Relaxed structures from a DFT study of Bi on Hf's site in HfZrO4 (Cmmm)

They can include metastable forms and reference structures, such as a clean host or a free molecule. Learned potentials proposed many of the starting structures, and made any amorphous part.

A periodic cell (BiHf11O48Zr12, charge +1), relaxed in r2SCAN:
72
Lattice="6.855 -6.8707 0 -6.855 -6.8707 0 0 0 -9.7154" pbc="T T T"
O -0.001 -12.403 -8.078
Zr 0.001 -10.265 -8.098
O -3.416 -8.983 -8.097
O 3.417 -8.982 -8.097
O 0 -8.184 -8.094
Zr -3.387 -6.873 -8.071
Zr 3.389 -6.872 -8.071
O 0 -5.56 -8.095
O -3.415 -4.763 -8.097
O 3.418 -4.763 -8.097
Zr 0.001 -3.476 -8.098
O 0 -1.341 -8.077
O -1.342 -10.311 -6.478
O 1.344 -10.311 -6.479
O -4.776 -6.871 -6.488
O -2.076 -6.872 -6.465
Hf 0.001 -6.87 -6.466
O 2.078 -6.872 -6.465
O 4.777 -6.872 -6.487
Hf -3.427 -3.437 -6.477
O -1.341 -3.434 -6.479
O 1.344 -3.435 -6.479
Hf 3.428 -3.437 -6.477
Hf 0 0.001 -6.439
O 0.001 -12.424 -4.858
Zr 0.001 -10.289 -4.858
O -3.431 -8.982 -4.858
O 3.432 -8.983 -4.858
O 0.001 -8.194 -4.858
Zr -3.447 -6.873 -4.859
Zr 3.449 -6.873 -4.857
O 0.001 -5.55 -4.858
O -3.431 -4.762 -4.858
O 3.433 -4.763 -4.858
Zr 0.001 -3.453 -4.858
O 0.001 -1.319 -4.859
O -2.077 -6.872 -3.251
O 2.078 -6.872 -3.251
Hf 0.002 -0.002 -3.276
O -1.343 -10.31 -3.238
O 1.344 -10.311 -3.238
O -4.776 -6.872 -3.229
Hf 0.001 -6.873 -3.25
O 4.778 -6.872 -3.228
Hf -3.426 -3.437 -3.239
O -1.342 -3.433 -3.238
O 1.343 -3.433 -3.237
Hf 3.428 -3.436 -3.239
O 0.001 -12.404 -1.639
Zr 0 -10.266 -1.618
O -3.416 -8.982 -1.619
O 3.416 -8.982 -1.619
O 0.002 -8.184 -1.622
Zr -3.387 -6.873 -1.645
Zr 3.388 -6.872 -1.644
O 0 -5.56 -1.622
O -3.415 -4.763 -1.619
O 3.417 -4.763 -1.619
Zr 0 -3.477 -1.617
O 0.002 -1.34 -1.639
O -1.341 -10.313 -0.001
O 1.343 -10.314 0
O -4.758 -6.872 0
O -2.079 -6.873 0
Hf 0.001 -6.872 0
O 2.081 -6.872 -0.001
O 4.761 -6.874 -0.002
Hf -3.427 -3.437 0
O -1.342 -3.431 0
O 1.343 -3.431 0
Hf 3.428 -3.436 0
Bi 0.002 -0.001 0.001

A periodic cell (BiHf11O48Zr12, charge -1), relaxed in r2SCAN:
72
Lattice="6.855 -6.8707 0 -6.855 -6.8707 0 0 0 -9.7154" pbc="T T T"
Zr 0 -10.288 -8.085
O -3.414 -8.988 -8.094
O 3.413 -8.988 -8.094
O 0.002 -8.184 -8.09
Zr -3.381 -6.87 -8.09
Zr 3.38 -6.871 -8.091
O 0.002 -5.564 -8.092
O -3.41 -4.754 -8.095
O 3.414 -4.754 -8.096
Zr 0 -3.457 -8.084
O 0 -12.324 -7.897
O 0.004 -1.428 -7.879
O -1.355 -10.252 -6.464
O 1.356 -10.254 -6.465
O -4.753 -6.868 -6.487
Hf 0 -6.87 -6.467
O 4.755 -6.87 -6.488
O -1.355 -3.497 -6.463
O 1.357 -3.498 -6.462
Hf -3.427 -3.437 -6.474
Hf 3.428 -3.436 -6.474
Hf 0 -13.739 -6.449
O -2.066 -6.872 -6.447
O 2.068 -6.871 -6.447
O 0.001 -12.394 -4.858
Zr 0.001 -10.298 -4.857
O -3.465 -8.984 -4.858
O 3.465 -8.984 -4.859
O 0.002 -8.19 -4.858
Zr -3.445 -6.871 -4.858
Zr 3.446 -6.871 -4.857
O 0.002 -5.555 -4.858
O -3.464 -4.759 -4.858
O 3.465 -4.759 -4.858
Zr 0.002 -3.443 -4.858
O 0.002 -1.347 -4.858
O -1.355 -10.252 -3.252
O 1.356 -10.253 -3.252
Hf -6.853 -6.87 -3.265
O -2.066 -6.872 -3.27
O 2.068 -6.872 -3.269
O -1.356 -3.496 -3.254
O 1.357 -3.497 -3.252
O -4.754 -6.869 -3.228
Hf 0.002 -6.872 -3.249
O 4.755 -6.87 -3.23
Hf -3.427 -3.436 -3.242
Hf 3.428 -3.437 -3.242
O -0.002 -12.324 -1.819
O -0.002 -1.428 -1.836
Zr -0.001 -10.288 -1.63
O -3.413 -8.987 -1.622
O 3.413 -8.988 -1.622
O 0.002 -8.184 -1.627
Zr -3.377 -6.871 -1.625
Zr 3.384 -6.871 -1.626
O -0.002 -5.563 -1.625
O -3.408 -4.754 -1.621
O 3.413 -4.754 -1.62
Zr 0 -3.459 -1.633
O -1.345 -10.323 -0.001
O 1.346 -10.327 0
O -4.604 -6.865 -0.001
O -2.036 -6.876 0.001
Hf 0.001 -6.875 0
O 2.039 -6.872 -0.001
O 4.607 -6.872 0
Hf -3.428 -3.435 -0.001
O -1.343 -3.413 0.001
O 1.344 -3.415 -0.002
Hf 3.427 -3.435 -0.001
Bi 0.002 -0.009 0

A periodic cell (BiHf11O48Zr12, atomic moments summing to 0.9 μB), relaxed in r2SCAN:
72
Lattice="6.855 -6.8707 0 -6.855 -6.8707 0 0 0 -9.7154" pbc="T T T"
Zr 0.001 -10.276 -8.091
O -3.412 -8.986 -8.095
O 3.414 -8.985 -8.096
O 0.001 -8.182 -8.093
Zr -3.38 -6.872 -8.078
Zr 3.382 -6.872 -8.078
O 0 -5.562 -8.093
O -3.412 -4.759 -8.096
O 3.414 -4.759 -8.095
Zr 0.001 -3.468 -8.091
O -0.001 -12.355 -7.967
O 0 -1.389 -7.967
O -1.349 -10.277 -6.47
O 1.351 -10.278 -6.47
O -4.764 -6.872 -6.487
O -2.071 -6.872 -6.453
Hf 0.001 -6.872 -6.467
O 2.072 -6.872 -6.454
O 4.765 -6.872 -6.487
O -1.349 -3.467 -6.47
O 1.351 -3.467 -6.47
Hf -3.427 -3.437 -6.476
Hf 3.428 -3.437 -6.476
Hf 0.001 -0.001 -6.444
O 0.001 -12.408 -4.858
Zr 0.001 -10.293 -4.858
O -3.448 -8.983 -4.858
O 3.45 -8.983 -4.858
O 0.001 -8.191 -4.858
Zr -3.447 -6.872 -4.858
Zr 3.449 -6.872 -4.858
O 0.001 -5.553 -4.858
O -3.448 -4.761 -4.858
O 3.45 -4.761 -4.858
Zr 0.001 -3.451 -4.858
O 0.001 -1.336 -4.858
O -2.071 -6.872 -3.263
O 2.072 -6.872 -3.263
Hf 0.001 -0.001 -3.272
O -1.349 -10.277 -3.246
O 1.35 -10.277 -3.246
O -4.763 -6.872 -3.229
Hf 0 -6.872 -3.249
O 4.765 -6.872 -3.229
O -1.349 -3.466 -3.246
O 1.35 -3.467 -3.246
Hf -3.426 -3.437 -3.24
Hf 3.429 -3.437 -3.24
O 0.002 -12.355 -1.749
O 0.002 -1.39 -1.749
Zr 0.001 -10.276 -1.625
O -3.413 -8.985 -1.621
O 3.413 -8.986 -1.621
O 0.001 -8.182 -1.623
Zr -3.38 -6.872 -1.638
Zr 3.382 -6.872 -1.638
O 0.001 -5.562 -1.624
O -3.412 -4.759 -1.621
O 3.414 -4.759 -1.621
Zr 0.001 -3.468 -1.625
O -1.342 -10.321 -0.001
O 1.344 -10.321 0
O -4.666 -6.872 0
O -2.058 -6.872 0
Hf 0.001 -6.872 0
O 2.059 -6.872 0
O 4.668 -6.872 -0.001
Hf -3.427 -3.437 -0.001
O -1.343 -3.423 0
O 1.344 -3.423 0
Hf 3.428 -3.437 -0.001
Bi 0.001 -0.001 -0.001

A periodic cell (BiHf23O96Zr24, charge +1), relaxed in r2SCAN:
144
Lattice="-13.71 0 0 -6.855 -6.8707 9.7154 -6.855 6.8707 9.7154" pbc="T T T"
O -11.611 0 0
O -8.944 0 0
Hf -6.855 0 0
O -4.766 0 0
O -2.099 0 0
Bi 0 0 0
Zr -10.249 0 1.651
Zr -3.461 0 1.65
O -15.788 0 3.239
O -11.632 0.001 3.238
Hf -6.855 0 3.235
Hf -13.71 0.001 3.307
O -8.935 0 3.252
O -4.774 0 3.252
Zr -6.855 -3.427 4.857
O -17.134 -2.111 4.86
O -10.286 -2.111 4.86
O -13.71 -1.321 4.871
O -6.855 -1.321 4.855
Zr -17.128 0 4.873
Zr -10.292 0 4.873
O -13.71 1.322 4.872
O -6.855 1.321 4.855
O -17.134 2.111 4.86
O -10.286 2.111 4.86
Zr -6.855 3.427 4.857
Hf -17.137 -3.437 6.477
O -15.055 -3.437 6.475
O -12.365 -3.437 6.476
Hf -10.283 -3.437 6.477
O -8.198 -3.439 6.481
O -5.512 -3.439 6.481
O -15.789 0 6.487
Hf -13.71 0 6.505
O -11.631 0 6.487
O -8.936 0 6.478
Hf -6.855 0 6.464
O -4.774 0 6.478
Hf -17.137 3.437 6.477
O -15.055 3.437 6.475
O -12.365 3.437 6.475
Hf -10.283 3.437 6.477
O -8.198 3.439 6.481
O -5.512 3.439 6.481
O -13.71 -5.551 8.096
O -6.855 -5.533 8.068
O -17.131 -4.764 8.094
O -10.288 -4.764 8.094
Zr -13.71 -3.438 8.097
Zr -6.855 -3.395 8.098
O -17.142 -2.115 8.099
O -10.278 -2.115 8.099
O -13.71 -1.324 8.102
O -6.855 -1.316 8.095
Zr -17.141 0 8.103
Zr -10.279 0 8.103
O -13.71 1.324 8.102
O -6.855 1.317 8.095
O -17.142 2.115 8.099
O -10.278 2.115 8.099
Zr -13.71 3.438 8.097
Zr -6.855 3.395 8.098
O -17.132 4.764 8.094
O -10.289 4.764 8.094
O -6.854 5.534 8.068
O -13.71 5.551 8.096
O -19.222 -3.442 9.716
Hf -17.133 -3.442 9.716
O -15.055 -3.439 9.715
O -12.365 -3.439 9.716
Hf -10.287 -3.442 9.716
O -8.198 -3.441 9.715
O -18.49 0 9.715
O -15.792 0 9.716
Hf -13.71 0 9.716
O -11.628 0 9.715
O -8.93 0 9.715
Hf -6.855 0 9.716
O -19.222 3.442 9.715
Hf -17.133 3.442 9.715
O -15.055 3.439 9.715
O -12.365 3.439 9.716
Hf -10.287 3.442 9.715
O -8.198 3.442 9.715
O -13.71 -5.551 11.335
O -17.131 -4.764 11.337
O -10.288 -4.764 11.337
Zr -20.565 -3.395 11.333
Zr -13.71 -3.438 11.334
O -17.142 -2.115 11.332
O -10.278 -2.115 11.332
O -20.565 -1.316 11.336
O -13.71 -1.324 11.329
Zr -17.141 0 11.328
Zr -10.279 0 11.328
O -20.565 1.317 11.336
O -13.71 1.324 11.329
O -17.142 2.115 11.332
O -10.278 2.115 11.332
Zr -20.565 3.396 11.333
Zr -13.71 3.438 11.334
O -17.132 4.764 11.337
O -10.288 4.764 11.337
O -13.71 5.551 11.335
O -20.566 -5.533 11.363
O -20.565 5.534 11.363
O -15.789 0 12.944
Hf -13.71 0 12.926
O -11.63 0 12.944
O -21.907 -3.439 12.95
O -19.222 -3.439 12.95
Hf -17.137 -3.437 12.954
O -15.055 -3.437 12.956
O -12.365 -3.437 12.956
Hf -10.283 -3.437 12.954
O -22.646 0 12.953
Hf -20.565 0.001 12.967
O -18.484 0 12.953
O -21.907 3.439 12.95
O -19.222 3.439 12.951
Hf -17.137 3.437 12.954
O -15.055 3.437 12.956
O -12.365 3.437 12.956
Hf -10.283 3.437 12.954
Zr -20.565 -3.427 14.573
O -17.134 -2.111 14.571
O -10.286 -2.111 14.571
O -20.565 -1.321 14.576
O -13.71 -1.322 14.559
Zr -17.127 0 14.558
Zr -10.292 0 14.558
O -20.565 1.321 14.576
O -13.71 1.322 14.559
O -17.134 2.111 14.571
O -10.286 2.111 14.571
Zr -20.565 3.427 14.574
Hf -13.71 0 16.124
O -22.645 0 16.179
Hf -20.565 0 16.196
O -18.485 0 16.178
O -15.788 -0.001 16.193
O -11.632 0 16.192
Zr -23.959 0 17.781
Zr -17.171 0 17.78

A periodic cell (BiHf23O96Zr24, charge -1), relaxed in r2SCAN:
144
Lattice="-13.71 0 0 -6.855 -6.8707 9.7154 -6.855 6.8707 9.7154" pbc="T T T"
O -8.897 -0.001 0
Hf -6.855 0 0
O -4.813 0.001 0
O -2.247 0.002 0
Zr -10.243 0.001 1.628
Zr -3.468 0.001 1.628
O -15.809 0.001 3.244
O -11.611 0.002 3.244
Hf -6.855 0 3.246
Hf -13.71 0.001 3.288
O -8.922 0 3.268
O -4.788 0.001 3.268
Zr -6.855 -3.431 4.855
O -17.121 -2.112 4.853
O -10.3 -2.112 4.853
O -13.71 -1.335 4.915
O -6.855 -1.321 4.856
Zr -17.129 0 4.858
Zr -10.292 0.001 4.858
O -13.71 1.336 4.915
O -6.855 1.32 4.856
O -17.12 2.113 4.853
O -10.299 2.113 4.853
Zr -6.855 3.431 4.855
Hf -17.14 -3.429 6.475
O -15.057 -3.442 6.483
O -12.363 -3.443 6.483
Hf -10.28 -3.429 6.475
O -8.21 -3.384 6.458
O -5.5 -3.385 6.459
O -15.795 0 6.492
Hf -13.71 0 6.495
O -11.625 0.001 6.492
O -8.937 0 6.48
Hf -6.855 0 6.475
O -4.773 0 6.48
Hf -17.14 3.429 6.476
O -15.057 3.443 6.483
O -12.363 3.443 6.483
Hf -10.28 3.429 6.476
O -8.21 3.382 6.458
O -5.5 3.381 6.458
O -6.856 -5.459 7.876
O -6.855 5.454 7.867
O -13.711 -5.548 8.091
O -17.126 -4.755 8.085
O -10.293 -4.754 8.085
Zr -13.71 -3.443 8.097
Zr -6.855 -3.427 8.082
O -17.143 -2.113 8.106
O -10.278 -2.113 8.106
O -13.71 -1.327 8.109
O -6.855 -1.314 8.097
Zr -17.144 0 8.099
Zr -10.277 0 8.099
O -13.71 1.328 8.11
O -6.855 1.312 8.098
O -17.143 2.114 8.106
O -10.277 2.114 8.106
Zr -13.71 3.443 8.097
Zr -6.855 3.424 8.082
O -17.128 4.756 8.085
O -10.292 4.756 8.085
O -13.71 5.548 8.091
O -18.318 -6.867 9.715
O -19.223 -3.472 9.715
O -8.197 -3.471 9.715
Hf -17.14 -3.449 9.716
O -15.058 -3.446 9.715
O -12.362 -3.446 9.716
Hf -10.28 -3.448 9.715
O -18.487 0 9.715
O -15.793 0 9.715
Hf -13.71 0 9.715
O -11.627 0 9.716
O -8.933 -0.001 9.716
Hf -6.855 -0.002 9.716
Hf -17.14 3.45 9.716
O -15.058 3.447 9.715
O -12.362 3.447 9.716
Hf -10.28 3.45 9.715
O -19.224 3.473 9.715
O -8.196 3.474 9.716
Bi -6.855 6.864 9.716
O -13.71 -5.548 11.34
O -17.127 -4.754 11.346
O -10.293 -4.755 11.346
Zr -20.565 -3.427 11.349
Zr -13.71 -3.443 11.334
O -17.143 -2.113 11.325
O -10.278 -2.113 11.325
O -20.565 -1.314 11.334
O -13.71 -1.327 11.321
Zr -17.143 0 11.332
Zr -10.276 0 11.332
O -20.565 1.312 11.333
O -13.71 1.327 11.321
O -17.142 2.114 11.325
O -10.277 2.114 11.325
Zr -20.565 3.424 11.349
Zr -13.71 3.443 11.334
O -17.128 4.756 11.346
O -10.293 4.756 11.346
O -13.709 5.548 11.34
O -20.565 -5.459 11.555
O -20.563 5.454 11.564
O -15.057 -3.443 12.948
O -12.363 -3.443 12.948
O -15.795 0 12.939
Hf -13.71 0 12.936
O -11.625 0.001 12.939
O -15.057 3.443 12.948
O -12.363 3.443 12.948
O -21.92 -3.384 12.972
O -19.21 -3.385 12.972
Hf -17.14 -3.429 12.956
Hf -10.28 -3.429 12.956
O -22.647 0 12.951
Hf -20.565 0 12.956
O -18.483 0 12.951
O -21.92 3.382 12.973
O -19.21 3.381 12.973
Hf -17.14 3.43 12.956
Hf -10.28 3.429 12.955
O -13.71 -1.335 14.517
O -13.71 1.336 14.516
Zr -20.565 -3.431 14.576
O -17.121 -2.112 14.578
O -10.3 -2.112 14.578
O -20.565 -1.32 14.574
Zr -17.128 0.001 14.573
Zr -10.292 0.001 14.573
O -20.565 1.32 14.575
O -17.12 2.113 14.578
O -10.299 2.113 14.578
Zr -20.565 3.431 14.575
Hf -13.71 0.001 16.142
O -22.632 0 16.163
Hf -20.565 0 16.185
O -18.498 0.001 16.163
O -15.809 0.002 16.187
O -11.611 0.002 16.187
Zr -23.952 0.001 17.803
Zr -17.176 0.001 17.803

A periodic cell (BiHf23O96Zr24, atomic moments summing to 0.9 μB), relaxed in r2SCAN:
144
Lattice="-13.71 0 0 -6.855 -6.8707 9.7154 -6.855 6.8707 9.7154" pbc="T T T"
O -11.53 0 0
O -8.918 0 0
Hf -6.855 0 0
O -4.792 0 0
O -2.18 0 0
Bi 0 0 0
Zr -10.244 0 1.641
Zr -3.466 0 1.641
O -15.8 0 3.244
O -11.62 0.001 3.243
Hf -6.855 0 3.241
Hf -13.71 0 3.299
O -8.927 0 3.263
O -4.783 0 3.263
Zr -6.855 -3.429 4.853
O -17.128 -2.112 4.856
O -10.292 -2.112 4.856
O -13.71 -1.328 4.899
O -6.855 -1.321 4.857
Zr -17.129 0 4.867
Zr -10.292 0 4.867
O -13.71 1.328 4.899
O -6.855 1.321 4.857
O -17.128 2.112 4.856
O -10.292 2.112 4.856
Zr -6.855 3.429 4.853
Hf -17.139 -3.433 6.476
O -15.057 -3.438 6.48
O -12.363 -3.438 6.48
Hf -10.281 -3.433 6.476
O -8.203 -3.411 6.467
O -5.507 -3.411 6.467
O -15.791 0 6.49
Hf -13.71 0 6.506
O -11.629 0 6.489
O -8.936 0 6.479
Hf -6.855 0 6.47
O -4.774 0 6.479
Hf -17.139 3.433 6.476
O -15.057 3.439 6.48
O -12.363 3.438 6.48
Hf -10.281 3.433 6.476
O -8.203 3.411 6.467
O -5.507 3.411 6.467
O -6.855 -5.493 7.963
O -6.854 5.494 7.963
O -13.71 -5.549 8.093
O -17.128 -4.758 8.089
O -10.292 -4.758 8.089
Zr -13.71 -3.44 8.097
Zr -6.855 -3.411 8.091
O -17.142 -2.113 8.102
O -10.278 -2.113 8.102
O -13.71 -1.327 8.108
O -6.855 -1.314 8.096
Zr -17.143 0 8.101
Zr -10.277 0 8.101
O -13.71 1.327 8.108
O -6.855 1.314 8.096
O -17.142 2.114 8.102
O -10.278 2.114 8.102
Zr -13.71 3.44 8.097
Zr -6.855 3.411 8.091
O -17.128 4.758 8.089
O -10.292 4.758 8.089
O -13.71 5.55 8.093
O -19.221 -3.458 9.716
O -8.198 -3.458 9.715
Hf -17.137 -3.445 9.715
O -15.056 -3.441 9.715
O -12.364 -3.441 9.716
Hf -10.283 -3.445 9.715
O -18.488 0 9.716
O -15.793 0 9.716
Hf -13.71 0 9.715
O -11.627 0 9.715
O -8.932 0 9.715
Hf -6.855 0 9.715
Hf -17.137 3.445 9.715
O -15.056 3.441 9.715
O -12.364 3.441 9.716
Hf -10.283 3.445 9.715
O -19.221 3.458 9.716
O -8.198 3.458 9.715
O -13.71 -5.549 11.338
O -17.128 -4.758 11.342
O -10.292 -4.758 11.342
Zr -20.565 -3.411 11.34
Zr -13.71 -3.44 11.334
O -17.142 -2.114 11.329
O -10.278 -2.113 11.329
O -20.565 -1.314 11.335
O -13.71 -1.327 11.323
Zr -17.143 0 11.33
Zr -10.277 0 11.33
O -20.565 1.314 11.335
O -13.71 1.327 11.323
O -17.142 2.114 11.329
O -10.277 2.114 11.329
Zr -20.565 3.411 11.34
Zr -13.71 3.44 11.334
O -17.128 4.758 11.342
O -10.292 4.758 11.342
O -13.71 5.55 11.338
O -20.566 -5.494 11.468
O -20.565 5.494 11.468
O -15.791 0 12.942
Hf -13.71 0 12.925
O -11.629 0 12.941
O -21.913 -3.411 12.964
O -19.217 -3.411 12.964
Hf -17.139 -3.433 12.955
O -15.057 -3.438 12.951
O -12.363 -3.439 12.951
Hf -10.281 -3.433 12.955
O -22.646 0 12.952
Hf -20.565 0 12.961
O -18.484 0 12.952
O -21.913 3.411 12.964
O -19.217 3.411 12.964
Hf -17.139 3.433 12.955
O -15.057 3.439 12.951
O -12.363 3.438 12.951
Hf -10.281 3.433 12.955
O -13.71 -1.328 14.532
O -13.71 1.328 14.532
Zr -20.565 -3.429 14.578
O -17.128 -2.112 14.575
O -10.292 -2.112 14.574
O -20.565 -1.321 14.574
Zr -17.128 0 14.564
Zr -10.291 0 14.564
O -20.565 1.321 14.574
O -17.128 2.112 14.574
O -10.292 2.112 14.574
Zr -20.565 3.429 14.578
Hf -13.71 0 16.132
O -22.637 0 16.168
Hf -20.565 0 16.19
O -18.493 0 16.168
O -15.8 0 16.188
O -11.62 0 16.187
Zr -23.954 0 17.79
Zr -17.176 0 17.79

A periodic cell (BiHf11O48Zr12, charge +1), relaxed in HSE06:
72
Lattice="6.855 -6.8707 0 -6.855 -6.8707 0 0 0 -9.7154" pbc="T T T"
O 0 -12.415 -8.111
Zr 0.001 -10.273 -8.101
O -3.419 -8.974 -8.098
O 3.421 -8.974 -8.097
O 0.001 -8.195 -8.096
Zr -3.399 -6.872 -8.077
Zr 3.402 -6.872 -8.076
O 0.001 -5.549 -8.096
O -3.419 -4.77 -8.098
O 3.421 -4.771 -8.098
Zr 0 -3.469 -8.1
O 0.001 -1.329 -8.111
O -1.328 -10.315 -6.48
O 1.33 -10.315 -6.48
O -4.766 -6.872 -6.486
O -2.093 -6.872 -6.471
Hf 0.001 -6.87 -6.471
O 2.094 -6.872 -6.472
O 4.768 -6.872 -6.486
Hf -3.427 -3.437 -6.478
O -1.328 -3.428 -6.48
O 1.33 -3.43 -6.48
Hf 3.428 -3.438 -6.478
Hf 0.001 0 -6.447
O 0.001 -12.422 -4.858
Zr 0.001 -10.293 -4.858
O -3.429 -8.975 -4.858
O 3.43 -8.975 -4.858
O 0.001 -8.2 -4.858
Zr -3.446 -6.872 -4.858
Zr 3.448 -6.872 -4.858
O 0.001 -5.545 -4.858
O -3.429 -4.769 -4.858
O 3.431 -4.769 -4.858
Zr 0.001 -3.451 -4.858
O 0.001 -1.323 -4.858
Hf 0.001 -0.002 -3.268
O -1.328 -10.314 -3.236
O 1.33 -10.315 -3.236
O -4.766 -6.873 -3.231
O -2.093 -6.873 -3.245
Hf 0.001 -6.872 -3.245
O 2.095 -6.872 -3.245
O 4.768 -6.873 -3.231
Hf -3.427 -3.437 -3.238
O -1.329 -3.429 -3.236
O 1.33 -3.429 -3.236
Hf 3.429 -3.437 -3.238
O 0.001 -12.414 -1.606
Zr 0 -10.274 -1.615
O -3.42 -8.974 -1.618
O 3.42 -8.974 -1.619
O 0.001 -8.195 -1.62
Zr -3.4 -6.872 -1.64
Zr 3.402 -6.872 -1.639
O 0.001 -5.549 -1.62
O -3.419 -4.77 -1.619
O 3.421 -4.77 -1.618
Zr 0 -3.471 -1.617
O 0.002 -1.33 -1.606
O -1.33 -10.31 0
O 1.332 -10.311 0
O -4.782 -6.872 0
O -2.098 -6.873 -0.001
Hf 0.001 -6.872 0
O 2.1 -6.872 0
O 4.784 -6.873 0
Hf -3.427 -3.437 -0.001
O -1.33 -3.433 -0.001
O 1.331 -3.434 -0.001
Hf 3.428 -3.437 0
Bi 0 -0.001 -0.002

A periodic cell (BiHf11O48Zr12, charge -1), relaxed in HSE06:
72
Lattice="6.855 -6.8707 0 -6.855 -6.8707 0 0 0 -9.7154" pbc="T T T"
Zr 0.001 -10.294 -8.084
O -3.414 -8.981 -8.095
O 3.414 -8.981 -8.094
O 0.002 -8.193 -8.091
Zr -3.386 -6.871 -8.092
Zr 3.386 -6.871 -8.092
O 0.001 -5.554 -8.093
O -3.411 -4.761 -8.096
O 3.414 -4.761 -8.096
Zr 0 -3.452 -8.084
O 0.001 -12.323 -7.908
O 0.003 -1.426 -7.897
O -1.343 -10.252 -6.464
O 1.344 -10.254 -6.464
O -4.742 -6.87 -6.486
O -2.079 -6.872 -6.45
Hf 0 -6.871 -6.469
O 2.081 -6.871 -6.45
O 4.743 -6.871 -6.486
O -1.343 -3.495 -6.463
O 1.345 -3.495 -6.463
Hf -3.427 -3.437 -6.474
Hf 3.428 -3.436 -6.474
Hf 0 0 -6.453
O 0.001 -12.39 -4.858
Zr 0.001 -10.301 -4.858
O -3.464 -8.977 -4.858
O 3.465 -8.977 -4.858
O 0.001 -8.197 -4.858
Zr -3.443 -6.871 -4.858
Zr 3.444 -6.871 -4.858
O 0.001 -5.548 -4.858
O -3.464 -4.766 -4.858
O 3.465 -4.766 -4.858
Zr 0.001 -3.441 -4.858
O 0.001 -1.353 -4.858
O -1.343 -10.253 -3.252
O 1.344 -10.253 -3.252
O -2.079 -6.872 -3.266
O 2.081 -6.871 -3.265
O -1.343 -3.494 -3.253
O 1.344 -3.495 -3.252
Hf 0.002 0 -3.263
O -4.742 -6.87 -3.23
Hf 0.001 -6.872 -3.248
O 4.744 -6.87 -3.231
Hf -3.426 -3.436 -3.242
Hf 3.428 -3.437 -3.242
O -0.001 -12.323 -1.809
O 0 -1.426 -1.819
Zr 0 -10.294 -1.632
O -3.413 -8.981 -1.622
O 3.414 -8.981 -1.621
O 0.001 -8.193 -1.625
Zr -3.384 -6.871 -1.624
Zr 3.389 -6.871 -1.624
O -0.001 -5.554 -1.623
O -3.41 -4.761 -1.621
O 3.414 -4.761 -1.621
Zr 0 -3.453 -1.633
O -1.332 -10.326 0
O 1.334 -10.328 0
O -4.604 -6.867 -0.001
O -2.051 -6.875 0
Hf 0.001 -6.875 0
O 2.053 -6.872 -0.001
O 4.607 -6.87 0
Hf -3.427 -3.435 0
O -1.332 -3.413 0
O 1.333 -3.414 -0.001
Hf 3.428 -3.435 0
Bi 0.001 -0.007 -0.001

A periodic cell (BiHf11O48Zr12, net moment 1 μB), relaxed in HSE06:
72
Lattice="6.855 -6.8707 0 -6.855 -6.8707 0 0 0 -9.7154" pbc="T T T"
Zr 0.001 -10.283 -8.092
O -3.415 -8.979 -8.096
O 3.416 -8.978 -8.096
O 0.002 -8.194 -8.094
Zr -3.393 -6.873 -8.085
Zr 3.394 -6.873 -8.084
O 0.001 -5.553 -8.095
O -3.414 -4.767 -8.097
O 3.417 -4.767 -8.097
Zr 0.001 -3.462 -8.092
O 0 -12.365 -8.003
O 0.001 -1.382 -8
O -1.336 -10.282 -6.472
O 1.338 -10.283 -6.472
O -4.753 -6.872 -6.487
O -2.085 -6.873 -6.461
Hf 0.001 -6.872 -6.468
O 2.087 -6.872 -6.462
O 4.755 -6.873 -6.487
O -1.335 -3.464 -6.472
O 1.338 -3.465 -6.472
Hf -3.427 -3.438 -6.477
Hf 3.428 -3.438 -6.476
Hf 0.001 -0.001 -6.456
O 0.001 -12.408 -4.859
Zr 0.001 -10.299 -4.859
O -3.449 -8.977 -4.858
O 3.45 -8.977 -4.859
O 0.001 -8.2 -4.858
Zr -3.445 -6.873 -4.859
Zr 3.447 -6.873 -4.858
O 0.001 -5.546 -4.858
O -3.448 -4.769 -4.858
O 3.451 -4.769 -4.859
Zr 0.001 -3.445 -4.859
O 0.001 -1.337 -4.859
O -2.086 -6.873 -3.256
O 2.088 -6.872 -3.256
Hf 0.001 -0.002 -3.261
O -1.335 -10.283 -3.245
O 1.337 -10.283 -3.245
O -4.752 -6.872 -3.23
Hf 0.001 -6.873 -3.249
O 4.755 -6.873 -3.23
O -1.335 -3.463 -3.245
O 1.337 -3.464 -3.245
Hf -3.426 -3.437 -3.24
Hf 3.429 -3.438 -3.24
O 0 -12.365 -1.714
O 0.002 -1.381 -1.717
Zr 0.001 -10.284 -1.625
O -3.415 -8.979 -1.621
O 3.416 -8.979 -1.62
O 0.001 -8.194 -1.623
Zr -3.392 -6.873 -1.632
Zr 3.395 -6.873 -1.631
O 0.001 -5.552 -1.622
O -3.413 -4.767 -1.62
O 3.416 -4.767 -1.62
Zr 0.001 -3.463 -1.624
O -1.331 -10.319 -0.001
O 1.332 -10.32 0
O -4.688 -6.872 -0.001
O -2.074 -6.874 0
Hf 0.001 -6.873 -0.001
O 2.076 -6.873 0
O 4.69 -6.874 -0.001
Hf -3.427 -3.437 0
O -1.331 -3.424 -0.001
O 1.333 -3.426 -0.001
Hf 3.429 -3.437 0
Bi 0.001 -0.003 0
